Relaxed structures: BiSbSe3

Biaxial strain was applied to BiSbSe3 in the (0001) plane. Positive strain is tensile. The atoms and the rest of the lattice relaxed, so that the only stress is the imposed one.

BiSbSe3 (R3m), -0.5% biaxial strain in the (0001) plane, relaxed in PBE+D3(BJ):
{"group": "R3m", "cell": {"a": 4.065, "c": 28.389}, "sites": [["Bi", "3a", 0, 0, 0.5999], ["Sb", "3a", 0, 0, 0.4005], ["Se", "3a", 0, 0, 0.0021], ["Se", "3a", 0, 0, 0.2095], ["Se", "3a", 0, 0, 0.7879]]}

BiSbSe3 (R3m), +0.5% biaxial strain in the (0001) plane, relaxed in PBE+D3(BJ):
{"group": "R3m", "cell": {"a": 4.106, "c": 28.087}, "sites": [["Bi", "3a", 0, 0, 0.4002], ["Sb", "3a", 0, 0, 0.5993], ["Se", "3a", 0, 0, 0.212], ["Se", "3a", 0, 0, 0.7905], ["Se", "3a", 0, 0, 0.9979]]}

BiSbSe3 (R3m), +1% biaxial strain in the (0001) plane, relaxed in PBE+D3(BJ):
{"group": "R3m", "cell": {"a": 4.126, "c": 27.934}, "sites": [["Bi", "3a", 0, 0, 0.4002], ["Sb", "3a", 0, 0, 0.5993], ["Se", "3a", 0, 0, 0.212], ["Se", "3a", 0, 0, 0.7906], ["Se", "3a", 0, 0, 0.9979]]}

BiSbSe3 (R3m), +1% biaxial strain in the (0001) plane, other dimensions held, relaxed in PBE+D3(BJ):
{"group": "R3m", "cell": {"a": 4.126, "c": 28.238}, "sites": [["Bi", "3a", 0, 0, 0.3998], ["Sb", "3a", 0, 0, 0.5997], ["Se", "3a", 0, 0, 0.2129], ["Se", "3a", 0, 0, 0.7897], ["Se", "3a", 0, 0, 0.998]]}
